Crystal record: Y2RuAlO6 (Fm-3m)

Y2RuAlO6 was modelled from La2FeAlO6 (Fm-3m; itself made from LaAlO3 by substitution) by replacing La by Y, then replacing Fe by Ru.

Structure relaxed by PBE in the program Quantum ESPRESSO. Also run on that structure: PBEsol (VASP). Relaxed separately: the machine-learned potential PET-OMat-S.

Computing times, on virtual CPUs of a shared server
Method | k-points | One run
PBE (Quantum ESPRESSO) | 8×8×8 | 2.2 min on 4 CPUs
PBEsol (VASP) | 8×8×8 | not given
LAK (VASP) | 8×8×8 | not given
PET-OMat-S | n/a | under 1 s on 1 CPU
One run is the wall time to compute the 10-atom cell from scratch, at fixed geometry with those k-points, plus any analysis of its bands, orbitals and charges, which differs between methods.

A machine-learned potential finds that this structure, once disturbed, distorts and gains at least 220 meV per atom. The density of states is a broadened average over interpolated bands, and can be 20% or more from the value at the Fermi level itself. PBE often misses the gap of magnetic compounds like this one. Bulk Y2RuAlO6 was computed with parallel spins. At its relaxed geometry under PBE, one antiparallel start ends within 15 meV per magnetic atom, so the true order is left open.

data_Y2RuAlO6
_symmetry_space_group_name_H-M 'Fm-3m'
_symmetry_Int_Tables_number 225
_cell_length_a 7.636
_cell_length_b 7.636
_cell_length_c 7.636
_cell_angle_alpha 90
_cell_angle_beta 90
_cell_angle_gamma 90
loop_
_atom_site_label
_atom_site_fract_x
_atom_site_fract_y
_atom_site_fract_z
O1 0 0 0.2413
Al1 0 0 0
Ru1 0 0 0.5
Y1 0.25 0.25 0.25

At 0 K, PET-OMat-S finds it unstable, with imaginary vibration at the zone centre (down to 311i cm⁻¹).

Method | Formation energy (eV/atom) | Spin moment per atom (μB) | Volume per atom (Å³) | Density of states at E_F (states/eV per atom)
PBE | −2.427 | 0.09 | 11.13 | 0.33
PET-OMat-S | n/a | n/a | 11.10 | n/a
PBEsol | n/a | 0.00 | n/a | 0.39

It has no band gap in PBE, and the states at the Fermi level are mainly Ru d and O p.